Relaxed structures: In5AlN3As3

One point defect at a time was put into In5AlN3As3: N vacancy (site 2 of 3); In vacancy (site 2 of 5). The perfect cell has 36 atoms. Its lattice was held, and the atoms relaxed.

In5AlN3As3 (Cm), relaxed in r2SCAN:
{"group": "Cm", "cell": {"a": 14.569, "b": 3.879, "c": 8.788, "beta": 104.8}, "sites": [["Al", "2a", 0.1369, 0.5, 0.7478], ["As", "2a", 0.0369, 0, 0.6577], ["As", "2a", 0.3412, 0, 0.3352], ["As", "2a", 0.4006, 0, 0.9337], ["In", "2a", 0.0744, 0.5, 0.1168], ["In", "2a", 0.1995, 0, 0.4783], ["In", "2a", 0.2513, 0, 0.0416], ["In", "2a", 0.3739, 0.5, 0.7371], ["In", "2a", 0.4616, 0.5, 0.3531], ["N", "2a", 0.0855, 0, 0.2543], ["N", "2a", 0.1755, 0.5, 0.9696], ["N", "2a", 0.2228, 0.5, 0.6148]]}

In5AlN3As3 (Cm), relaxed in PBEsol:
{"group": "Cm", "cell": {"a": 14.56, "b": 3.858, "c": 8.761, "beta": 104.86}, "sites": [["Al", "2a", 0.1369, 0.5, 0.7486], ["As", "2a", 0.0357, 0, 0.6563], ["As", "2a", 0.3415, 0, 0.3371], ["As", "2a", 0.4009, 0, 0.9348], ["In", "2a", 0.0749, 0.5, 0.117], ["In", "2a", 0.1989, 0, 0.4784], ["In", "2a", 0.2517, 0, 0.0427], ["In", "2a", 0.3733, 0.5, 0.7356], ["In", "2a", 0.4618, 0.5, 0.3505], ["N", "2a", 0.086, 0, 0.2536], ["N", "2a", 0.1758, 0.5, 0.971], ["N", "2a", 0.2225, 0.5, 0.6145]]}

In5AlN3As3 (Cm), relaxed in r2SCAN+D4:
{"group": "Cm", "cell": {"a": 14.536, "b": 3.867, "c": 8.749, "beta": 104.82}, "sites": [["Al", "2a", 0.1369, 0.5, 0.7478], ["As", "2a", 0.037, 0, 0.6577], ["As", "2a", 0.3413, 0, 0.3364], ["As", "2a", 0.4006, 0, 0.9339], ["In", "2a", 0.0743, 0.5, 0.1165], ["In", "2a", 0.1992, 0, 0.4783], ["In", "2a", 0.2514, 0, 0.0421], ["In", "2a", 0.3739, 0.5, 0.7365], ["In", "2a", 0.4614, 0.5, 0.3523], ["N", "2a", 0.0854, 0, 0.2538], ["N", "2a", 0.1757, 0.5, 0.9701], ["N", "2a", 0.2228, 0.5, 0.6146]]}

A neutral N vacancy (site 2 of 3) in In5AlN3As3 (Cm), 36-atom cell, relaxed in r2SCAN (doubtful: the result may have an error that comes from the set-up or the analysis):
35
Lattice="2.3203 0 -8.4758 -7.284 5.8191 -0.0655 7.284 5.8191 0.0655" pbc="T T T"
In 5.751 3.845 -8.145
In -1.356 5.819 -8.114
In 5.751 7.793 -8.145
In 3.097 1.91 -7.475
In 3.097 9.729 -7.475
In 3.374 5.819 -7.418
N -4.322 5.819 -6.361
N 2.975 3.836 -6.275
N 2.975 7.802 -6.275
As -0.752 1.971 -5.716
As -0.752 9.668 -5.716
As -0.76 5.819 -5.605
In 0.962 3.893 -5.475
In 8.2 5.819 -5.451
In 0.962 7.745 -5.475
In -3.17 5.819 -4.462
In 4.185 3.8 -4.423
In 4.185 7.838 -4.423
N 4.189 5.819 -3.356
N -3.139 3.912 -3.271
N -3.139 7.726 -3.271
As -5.976 5.819 -3
As 1.315 3.849 -2.84
As 1.315 7.789 -2.84
Al 2.612 5.819 -2.389
In -1.256 3.918 -2.156
In 6.058 5.819 -2.217
In -1.256 7.72 -2.156
Al 2.579 1.898 -2.111
Al 2.579 9.74 -2.111
As -1.376 1.905 -0.572
As -1.376 9.733 -0.572
As -1.188 5.819 -0.443
N -4.682 3.961 -0.298
N -4.682 7.678 -0.298

A neutral N vacancy (site 2 of 3) in In5AlN3As3 (Cm), 36-atom cell, relaxed in PBEsol (doubtful: the result may have an error that comes from the set-up or the analysis):
35
Lattice="2.3209 0 -8.4481 -7.2795 5.7863 -0.0635 7.2795 5.7863 0.0635" pbc="T T T"
In 5.748 3.844 -8.142
In -1.35 5.786 -8.084
In 5.748 7.728 -8.142
In 3.109 1.902 -7.446
In 3.372 5.786 -7.388
In 3.109 9.671 -7.446
N 2.981 3.821 -6.259
N -4.31 5.786 -6.343
N 2.981 7.751 -6.259
As -0.762 1.959 -5.706
As -0.762 9.614 -5.706
As -0.767 5.786 -5.576
In 0.966 3.874 -5.475
In 8.196 5.786 -5.466
In 0.966 7.699 -5.475
In 4.171 3.795 -4.398
In -3.18 5.786 -4.444
In 4.171 7.778 -4.398
N -3.137 3.885 -3.265
N 4.187 5.786 -3.322
N -3.137 7.688 -3.265
As -5.977 5.786 -3.011
As 1.306 3.837 -2.842
As 1.306 7.736 -2.842
Al 2.637 5.786 -2.276
In -1.256 3.896 -2.164
In 6.064 5.786 -2.213
In -1.256 7.677 -2.164
Al 2.573 1.892 -2.105
Al 2.573 9.681 -2.105
As -1.367 1.898 -0.556
As -1.367 9.675 -0.556
As -1.184 5.786 -0.435
N -4.678 3.934 -0.29
N -4.678 7.639 -0.29

A neutral N vacancy (site 2 of 3) in In5AlN3As3 (Cm), 36-atom cell, relaxed in r2SCAN+D4 (doubtful: the result may have an error that comes from the set-up or the analysis):
35
Lattice="2.3146 0 -8.4373 -7.2678 5.8009 -0.0657 7.2678 5.8009 0.0657" pbc="T T T"
In 5.734 3.844 -8.114
In -1.353 5.801 -8.074
In 5.734 7.758 -8.114
In 3.092 1.905 -7.443
In 3.364 5.801 -7.39
In 3.092 9.697 -7.443
N 2.969 3.828 -6.251
N -4.312 5.801 -6.337
N 2.969 7.774 -6.251
As -0.755 1.964 -5.688
As -0.755 9.638 -5.688
As -0.763 5.801 -5.57
In 0.958 3.882 -5.457
In 0.958 7.72 -5.457
In 8.179 5.801 -5.435
In 4.169 3.794 -4.398
In -3.169 5.801 -4.442
In 4.169 7.807 -4.398
N -3.132 3.898 -3.259
N 4.178 5.801 -3.331
N -3.132 7.704 -3.259
As -5.96 5.801 -2.99
As 1.314 3.841 -2.827
As 1.314 7.761 -2.827
Al 2.614 5.801 -2.342
In -1.25 3.904 -2.155
In 6.051 5.801 -2.208
In -1.25 7.698 -2.155
Al 2.573 1.894 -2.101
Al 2.573 9.708 -2.101
As -1.372 1.901 -0.565
As -1.372 9.701 -0.565
As -1.185 5.801 -0.442
N -4.668 3.947 -0.294
N -4.668 7.655 -0.294

A neutral In vacancy (site 2 of 5) in In5AlN3As3 (Cm), 36-atom cell, relaxed in r2SCAN (doubtful: the result may have an error that comes from the set-up or the analysis):
35
Lattice="2.3203 0 -8.4758 -7.284 5.8191 -0.0655 7.284 5.8191 0.0655" pbc="T T T"
In 5.865 3.967 -8.033
In 5.865 7.671 -8.033
In -1.678 5.819 -7.854
In 3.104 1.954 -7.531
In 3.032 5.819 -7.5
In 3.104 9.684 -7.531
N -3.705 5.819 -6.722
N 2.953 3.857 -6.324
N 2.953 7.781 -6.324
As 6.583 4.489 -5.534
As 6.583 7.15 -5.534
In 0.962 3.707 -5.448
As -0.663 5.819 -5.429
In 0.962 7.931 -5.448
In -3.45 5.819 -4.559
In 4.152 3.914 -4.441
In 4.152 7.724 -4.441
N -3.145 3.828 -3.346
N -3.145 7.81 -3.346
N 4.1 5.819 -3.225
As -5.812 5.819 -3.068
As 1.277 3.819 -2.862
As 1.277 7.819 -2.862
In 6.144 5.819 -2.355
In -1.273 3.946 -2.259
In -1.273 7.692 -2.259
Al 2.643 1.934 -2.053
Al 2.545 5.819 -2.145
Al 2.643 9.704 -2.053
As -1.319 1.897 -0.625
As -1.319 9.741 -0.625
As -1.505 5.819 -0.462
N 2.538 5.819 -0.268
N -4.606 3.777 -0.243
N -4.606 7.861 -0.243

A neutral In vacancy (site 2 of 5) in In5AlN3As3 (Cm), 36-atom cell, relaxed in PBEsol (doubtful: the result may have an error that comes from the set-up or the analysis):
35
Lattice="2.3209 0 -8.4481 -7.2795 5.7863 -0.0635 7.2795 5.7863 0.0635" pbc="T T T"
In 5.865 3.939 -7.982
In 5.865 7.633 -7.982
In -1.672 5.786 -7.801
In 3.098 1.944 -7.516
In 3.038 5.786 -7.474
In 3.098 9.628 -7.516
N -3.696 5.786 -6.702
N 2.96 3.835 -6.311
N 2.96 7.737 -6.311
As 6.602 4.456 -5.484
As 6.602 7.117 -5.484
In 0.966 3.677 -5.448
As -0.654 5.786 -5.372
In 0.966 7.895 -5.448
In -3.443 5.786 -4.55
In 4.151 3.884 -4.436
In 4.151 7.688 -4.436
N -3.148 3.823 -3.346
N -3.148 7.75 -3.346
N 4.095 5.786 -3.23
As -5.838 5.786 -3.113
As 1.27 3.793 -2.857
As 1.27 7.78 -2.857
In 6.128 5.786 -2.364
In -1.274 3.942 -2.269
In -1.274 7.63 -2.269
Al 2.55 5.786 -2.132
Al 2.642 1.908 -2.041
Al 2.642 9.665 -2.041
As -1.327 1.894 -0.627
As -1.327 9.679 -0.627
As -1.51 5.786 -0.438
N 2.543 5.786 -0.25
N -4.601 3.764 -0.229
N -4.601 7.808 -0.229

A neutral In vacancy (site 2 of 5) in In5AlN3As3 (Cm), 36-atom cell, relaxed in r2SCAN+D4 (doubtful: the result may have an error that comes from the set-up or the analysis):
35
Lattice="2.3146 0 -8.4373 -7.2678 5.8009 -0.0657 7.2678 5.8009 0.0657" pbc="T T T"
In 5.851 3.953 -7.988
In 5.851 7.649 -7.988
In -1.673 5.801 -7.809
In 3.092 1.947 -7.5
In 3.023 5.801 -7.468
In 3.092 9.655 -7.5
N -3.706 5.801 -6.693
N 2.947 3.846 -6.299
N 2.947 7.756 -6.299
As 6.577 4.474 -5.497
As 6.577 7.128 -5.497
In 0.958 3.693 -5.427
As -0.662 5.801 -5.39
In 0.958 7.909 -5.427
In -3.449 5.801 -4.54
In 4.141 3.9 -4.423
In 4.141 7.702 -4.423
N -3.138 3.819 -3.337
N -3.138 7.783 -3.337
N 4.09 5.801 -3.215
As -5.802 5.801 -3.058
As 1.276 3.806 -2.846
As 1.276 7.796 -2.846
In 6.132 5.801 -2.354
In -1.267 3.938 -2.258
In -1.267 7.664 -2.258
Al 2.54 5.801 -2.135
Al 2.64 1.926 -2.042
Al 2.64 9.676 -2.042
As -1.321 1.891 -0.624
As -1.321 9.711 -0.624
As -1.503 5.801 -0.461
N 2.535 5.801 -0.261
N -4.592 3.767 -0.236
N -4.592 7.835 -0.236
